Magnetic moments of SrAgVF6 (P-31c)

The starting structure is that of LiSrNiF6 (P-31c), with Ni replaced by V, and Li replaced by Ag.

VASP relaxed the atoms and the lattice in PBE+U, with PBE PAW potentials (F, V_pv, Sr_sv, Ag), a 520 eV cutoff, Gaussian smearing of 0.05 eV, U = 3.25 eV on V d and 5×5×2 k-points along the computed cell's own vectors. r2SCAN was run once at that geometry, with no U, from the same starting spins. The spins are collinear and spin–orbit coupling is left out, so no moment has an orbital part. An atom's moment is the part within a sphere round it, so the atoms' moments needn't add up to the cell's. In a test, such moments on V to Ni lay typically 0.2 to 0.4 μB from measured ordered moments. In a test, a search of spin orders like the one below ended with antiparallel spins for three in four known antiferromagnets, and with parallel ones for seven in eight ferromagnets.

Computing times, on virtual CPUs of a shared server
Method | k-points | Work | Runs | Total CPU time
PBE+U (VASP) | 5×5×2 | 1 cell of 18 atoms, relaxed | 3 | 47 min
r2SCAN (VASP) | 5×5×2 | 1 cell of 18 atoms, fixed geometry | 1 | 64 min
A total includes any relaxation, mostly from another method's geometry, and further runs for band edges, spin states, other properties or references, whose cells and meshes can differ.

The PBE+U formation energy is against the pure elements, each relaxed by the same method but with no U on V. It includes the fitted corrections of Wang et al. (2021) that the Materials Project uses: −0.462 eV for each F and −1.700 eV for each V. In a test on known compounds, such values lay typically 0.05 eV per atom from measured enthalpies, and over 0.18 in one case of ten. It doesn't show whether the crystal is stable against other compounds.

The crystal is trigonal, P-31c (No. 163), with a = 5.842 Å, c = 10.035 Å. These and the sites are of the conventional cell, and the computed one has 18 atoms.

Element | Site | Position | Spin moment in PBE+U (μB) | Spin moment in r2SCAN (μB)
F | 12i | 0.3801, 0.0624, 0.1366 | 0.00 | 0.00
V | 2d | 2/3, 1/3, 1/4 | 1.89 | 1.86
Sr | 2b | 0, 0, 0 | 0.00 | 0.00
Ag | 2c | 1/3, 2/3, 1/4 | 0.00 | 0.00

Property | Method and value
Net spin moment of the 18-atom cell | PBE+U gives 4.00 μB, r2SCAN gives 4.00 μB
Formation energy | PBE+U gives −3.120 eV/atom
Volume | PBE+U gives 16.48 Å³ per atom

In PBE+U the state given has parallel spins, and a gap at the computed k-points. Its spins started with sizes of 3 μB on V. The crystal was first relaxed from a start with parallel spins, and one other pattern of signs was then tried at that geometry. The first state is the one given. The other had antiparallel spins that cancel, and lay within 1 meV per atom of V of it, above or below. So small a difference leaves the true order open. The relaxation kept the symmetry of the atoms and their starting spins. Any distortions of under 0.02 Å were then averaged out.